Relaxed structures: YScAlN3

One point defect at a time was put into YScAlN3: Sc vacancy (site 1 of 2); Al-on-Sc antisite (site 2 of 2); O interstitial. The perfect cell has 36 atoms. Its lattice was held, and the atoms relaxed.

A neutral Sc vacancy (site 1 of 2) in YScAlN3 (C2/m), 36-atom cell, spin-polarized, relaxed in PBE (VASP):
{"group": "C2/m", "cell": {"a": 10.553, "b": 9.657, "c": 9.06, "beta": 114.61}, "sites": [["Al", "4i", 0.165, 0, 0.8445], ["Al", "8j", 0.1645, 0.3411, 0.8486], ["N", "4i", 0.0278, 0.5, 0.7564], ["N", "4i", 0.1602, 0, 0.597], ["N", "4i", 0.1688, 0, 0.0711], ["N", "8j", 0.0128, 0.1676, 0.7626], ["N", "8j", 0.1608, 0.3324, 0.581], ["N", "8j", 0.1878, 0.3228, 0.074], ["Sc", "2d", 0, 0.5, 0.5], ["Sc", "4g", 0, 0.1664, 0], ["Sc", "4h", 0, 0.1692, 0.5], ["Y", "4i", 0.1662, 0, 0.328], ["Y", "8j", 0.1607, 0.3366, 0.3126]]}

A neutral Al-on-Sc antisite (site 2 of 2) in YScAlN3 (C2/m), 36-atom cell, relaxed in PBE (VASP):
{"group": "C2/m", "cell": {"a": 10.553, "b": 9.657, "c": 9.06, "beta": 114.61}, "sites": [["Al", "2d", 0, 0.5, 0.5], ["Al", "4i", 0.1655, 0, 0.8446], ["Al", "8j", 0.1644, 0.3341, 0.8427], ["N", "4i", 0.0174, 0.5, 0.7587], ["N", "4i", 0.161, 0, 0.5885], ["N", "4i", 0.172, 0, 0.0707], ["N", "8j", 0.0169, 0.1665, 0.7636], ["N", "8j", 0.1556, 0.3375, 0.5882], ["N", "8j", 0.1714, 0.334, 0.0712], ["Sc", "2b", 0, 0.5, 0], ["Sc", "4g", 0, 0.1669, 0], ["Sc", "4h", 0, 0.1673, 0.5], ["Y", "4i", 0.1678, 0, 0.324], ["Y", "8j", 0.1645, 0.3333, 0.3253]]}

A neutral O interstitial in YScAlN3 (C2/m), 36-atom cell, relaxed in PBE (VASP):
37
Lattice="5.2767 -4.8287 0.0207 -5.2767 -4.8287 -0.0207 3.8059 0 -8.2221" pbc="T T T"
Sc 3.874 -8.018 -8.203
Sc 3.886 -4.829 -8.18
Sc 3.874 -1.639 -8.203
N 5.306 -6.563 -7.697
N 5.306 -3.094 -7.697
N 0.096 -4.829 -7.629
Al 1.441 -6.432 -6.977
Al 7.004 -4.829 -7.046
Al 1.441 -3.226 -6.977
N 2.733 -8.081 -6.282
N 2.733 -1.577 -6.282
N 2.708 -4.829 -6.245
O 5.675 -4.829 -5.871
Y 4.264 -6.465 -5.508
Y -0.948 -4.829 -5.53
Y 4.264 -3.193 -5.508
N 0.549 -6.457 -4.826
N 0.549 -3.201 -4.826
N 5.747 -4.829 -4.45
Sc 1.89 -4.829 -4.094
Sc 1.909 -8.016 -3.994
Sc 1.909 -1.641 -3.994
N -1.992 -4.829 -3.372
N 3.218 -6.451 -3.304
N 3.218 -3.207 -3.304
Y -0.5 -6.432 -2.625
Y -0.5 -3.225 -2.625
Y 4.727 -4.829 -2.542
N 1.091 -8.064 -1.94
N 1.071 -4.829 -1.921
N 1.091 -1.593 -1.94
Al 2.336 -6.477 -1.278
Al -2.897 -4.829 -1.26
Al 2.336 -3.18 -1.278
N -1.537 -6.421 -0.58
N 3.702 -4.829 -0.594
N -1.537 -3.237 -0.58
